Relaxed structures: PtZn3

Films of PtZn3 with (100) faces were cut to different thicknesses. Each has the bulk's composition, and bare surfaces. The in-plane lattice was held at the bulk's, and all atoms relaxed.

PtZn3 (I4/mmm), relaxed in r2SCAN:
{"group": "I4/mmm", "cell": {"a": 3.838, "c": 15.168}, "sites": [["Pt", "4e", 0, 0, 0.1261], ["Zn", "4c", 0, 0.5, 0], ["Zn", "4d", 0, 0.5, 0.25], ["Zn", "4e", 0, 0, 0.3771]]}

PtZn3 (I4/mmm), relaxed in PBEsol:
{"group": "I4/mmm", "cell": {"a": 3.816, "c": 15.135}, "sites": [["Pt", "4e", 0, 0, 0.1257], ["Zn", "4c", 0, 0.5, 0], ["Zn", "4d", 0, 0.5, 0.25], ["Zn", "4e", 0, 0, 0.3767]]}

The (100) surface of PtZn3 (I4/mmm), 3.8 Å film, relaxed in r2SCAN:
16
Lattice="15.1699 0 0 0 3.8376 0 0 0 14.9079" pbc="T T F"
Zn 0 0 5.2
Zn 1.664 1.919 5.521
Zn 13.506 1.919 5.521
Zn 4.394 0 6.932
Zn 10.776 0 6.932
Zn 7.585 0 7.094
Pt 1.722 0 7.155
Pt 13.448 0 7.155
Zn 0 1.919 7.814
Pt 5.863 1.919 7.753
Pt 9.307 1.919 7.753
Zn 3.191 1.919 7.976
Zn 11.979 1.919 7.976
Zn 5.921 0 9.387
Zn 9.249 0 9.387
Zn 7.585 1.919 9.708

The (100) surface of PtZn3 (I4/mmm), 3.8 Å film, relaxed in PBEsol:
16
Lattice="15.1345 0 0 0 3.8157 0 0 0 14.9079" pbc="T T F"
Zn 0 0 5.256
Zn 1.654 1.908 5.59
Zn 13.481 1.908 5.59
Zn 4.361 0 6.902
Zn 10.773 0 6.902
Zn 7.567 0 7.037
Pt 1.7 0 7.23
Pt 13.434 0 7.23
Pt 5.867 1.908 7.678
Pt 9.268 1.908 7.678
Zn 0 1.908 7.871
Zn 3.206 1.908 8.006
Zn 11.928 1.908 8.006
Zn 5.913 0 9.318
Zn 9.221 0 9.318
Zn 7.567 1.908 9.652

The (100) surface of PtZn3 (I4/mmm), 5.7 Å film, relaxed in r2SCAN:
24
Lattice="15.1699 0 0 0 3.8376 0 0 0 16.8157" pbc="T T F"
Zn 7.585 0 6.25
Zn 3.977 0 6.43
Zn 11.193 0 6.43
Zn 0 0 6.541
Zn 1.914 1.919 6.562
Zn 13.256 1.919 6.562
Pt 5.739 1.919 6.654
Pt 9.431 1.919 6.654
Pt 1.952 0 8.408
Zn 5.779 0 8.408
Zn 9.391 0 8.408
Pt 13.218 0 8.408
Zn 0 1.919 8.408
Zn 3.795 1.919 8.408
Zn 7.585 1.919 8.408
Zn 11.375 1.919 8.408
Pt 5.739 1.919 10.161
Pt 9.431 1.919 10.161
Zn 0 0 10.274
Zn 1.914 1.919 10.254
Zn 13.256 1.919 10.254
Zn 3.977 0 10.385
Zn 11.193 0 10.385
Zn 7.585 0 10.566

The (100) surface of PtZn3 (I4/mmm), 5.7 Å film, relaxed in PBEsol:
24
Lattice="15.1345 0 0 0 3.8157 0 0 0 16.8157" pbc="T T F"
Zn 7.567 0 6.257
Zn 3.962 0 6.432
Zn 11.172 0 6.432
Zn 0 0 6.537
Zn 1.921 1.908 6.555
Zn 13.213 1.908 6.555
Pt 5.729 1.908 6.659
Pt 9.406 1.908 6.659
Pt 1.936 0 8.408
Zn 5.759 0 8.408
Zn 9.375 0 8.408
Pt 13.198 0 8.408
Zn 0 1.908 8.408
Zn 3.785 1.908 8.408
Zn 7.567 1.908 8.408
Zn 11.35 1.908 8.408
Pt 5.729 1.908 10.157
Pt 9.406 1.908 10.157
Zn 0 0 10.279
Zn 1.921 1.908 10.26
Zn 13.213 1.908 10.26
Zn 3.962 0 10.384
Zn 11.172 0 10.384
Zn 7.567 0 10.558

The (100) surface of PtZn3 (I4/mmm), 7.6 Å film, relaxed in r2SCAN:
32
Lattice="15.1699 0 0 0 3.8376 0 0 0 18.7236" pbc="T T F"
Zn 0 0 6.349
Zn 7.585 0 6.278
Zn 2.078 1.919 6.391
Zn 13.092 1.919 6.391
Zn 4.209 0 6.484
Zn 10.961 0 6.484
Pt 5.951 1.919 6.854
Pt 9.219 1.919 6.854
Pt 2.02 0 8.126
Pt 13.15 0 8.126
Zn 0 1.919 8.097
Zn 3.899 1.919 8.404
Zn 11.271 1.919 8.404
Zn 5.799 0 8.666
Zn 9.371 0 8.666
Zn 7.585 1.919 8.826
Zn 0 0 9.897
Zn 1.786 1.919 10.058
Zn 13.384 1.919 10.058
Zn 3.686 0 10.32
Zn 11.484 0 10.32
Zn 7.585 0 10.627
Pt 5.565 1.919 10.598
Pt 9.605 1.919 10.598
Pt 1.634 0 11.87
Pt 13.536 0 11.87
Zn 3.376 1.919 12.24
Zn 11.794 1.919 12.24
Zn 5.507 0 12.332
Zn 9.663 0 12.332
Zn 0 1.919 12.446
Zn 7.585 1.919 12.375

The (100) surface of PtZn3 (I4/mmm), 7.6 Å film, relaxed in PBEsol:
32
Lattice="15.1345 0 0 0 3.8157 0 0 0 18.7236" pbc="T T F"
Zn 7.567 0 6.311
Zn 0 0 6.365
Zn 2.066 1.908 6.404
Zn 13.069 1.908 6.404
Zn 4.153 0 6.476
Zn 10.981 0 6.476
Pt 5.904 1.908 6.841
Pt 9.23 1.908 6.841
Zn 0 1.908 8.127
Pt 1.991 0 8.171
Pt 13.143 0 8.171
Zn 3.869 1.908 8.405
Zn 11.266 1.908 8.405
Zn 5.77 0 8.639
Zn 9.365 0 8.639
Zn 7.567 1.908 8.778
Zn 0 0 9.945
Zn 1.798 1.908 10.085
Zn 13.337 1.908 10.085
Zn 3.698 0 10.319
Zn 11.436 0 10.319
Zn 7.567 0 10.597
Pt 5.576 1.908 10.553
Pt 9.558 1.908 10.553
Pt 1.663 0 11.882
Pt 13.472 0 11.882
Zn 3.414 1.908 12.247
Zn 11.72 1.908 12.247
Zn 5.502 0 12.319
Zn 9.633 0 12.319
Zn 0 1.908 12.412
Zn 7.567 1.908 12.359

The (100) surface of PtZn3 (I4/mmm), 9.5 Å film, relaxed in r2SCAN:
40
Lattice="15.1699 0 0 0 3.8376 0 0 0 20.6314" pbc="T T F"
Zn 7.585 0 6.275
Zn 3.975 0 6.413
Zn 11.195 0 6.413
Zn 0 0 6.473
Zn 1.913 1.919 6.508
Zn 13.257 1.919 6.508
Pt 5.733 1.919 6.673
Pt 9.437 1.919 6.673
Pt 1.907 0 8.374
Zn 5.75 0 8.435
Zn 9.42 0 8.435
Pt 13.263 0 8.374
Zn 0 1.919 8.411
Zn 3.78 1.919 8.383
Zn 7.585 1.919 8.444
Zn 11.39 1.919 8.383
Zn 0 0 10.316
Zn 3.766 0 10.316
Zn 7.585 0 10.316
Zn 11.404 0 10.316
Zn 1.89 1.919 10.316
Pt 5.636 1.919 10.316
Pt 9.534 1.919 10.316
Zn 13.28 1.919 10.316
Zn 5.75 0 12.196
Zn 9.42 0 12.196
Zn 0 1.919 12.221
Zn 3.78 1.919 12.249
Zn 7.585 1.919 12.187
Zn 11.39 1.919 12.249
Pt 1.907 0 12.257
Pt 13.263 0 12.257
Pt 5.733 1.919 13.959
Pt 9.437 1.919 13.959
Zn 1.913 1.919 14.124
Zn 13.257 1.919 14.124
Zn 0 0 14.159
Zn 3.975 0 14.218
Zn 11.195 0 14.218
Zn 7.585 0 14.357

The (100) surface of PtZn3 (I4/mmm), 9.5 Å film, relaxed in PBEsol:
40
Lattice="15.1345 0 0 0 3.8157 0 0 0 20.6314" pbc="T T F"
Zn 7.567 0 6.294
Zn 3.959 0 6.43
Zn 11.176 0 6.43
Zn 0 0 6.481
Zn 1.917 1.908 6.516
Zn 13.217 1.908 6.516
Pt 5.723 1.908 6.69
Pt 9.412 1.908 6.69
Pt 1.893 0 8.393
Zn 5.729 0 8.445
Zn 9.405 0 8.445
Pt 13.242 0 8.393
Zn 0 1.908 8.408
Zn 3.768 1.908 8.392
Zn 11.367 1.908 8.392
Zn 7.567 1.908 8.455
Zn 0 0 10.316
Zn 3.758 0 10.316
Zn 7.567 0 10.316
Zn 11.377 0 10.316
Zn 1.888 1.908 10.316
Pt 5.628 1.908 10.316
Pt 9.506 1.908 10.316
Zn 13.247 1.908 10.316
Pt 1.893 0 12.239
Zn 5.729 0 12.186
Zn 9.405 0 12.186
Pt 13.242 0 12.239
Zn 0 1.908 12.223
Zn 3.768 1.908 12.24
Zn 7.567 1.908 12.176
Zn 11.367 1.908 12.24
Pt 5.723 1.908 13.942
Pt 9.412 1.908 13.942
Zn 1.917 1.908 14.115
Zn 13.217 1.908 14.115
Zn 0 0 14.15
Zn 3.959 0 14.201
Zn 11.176 0 14.201
Zn 7.567 0 14.337
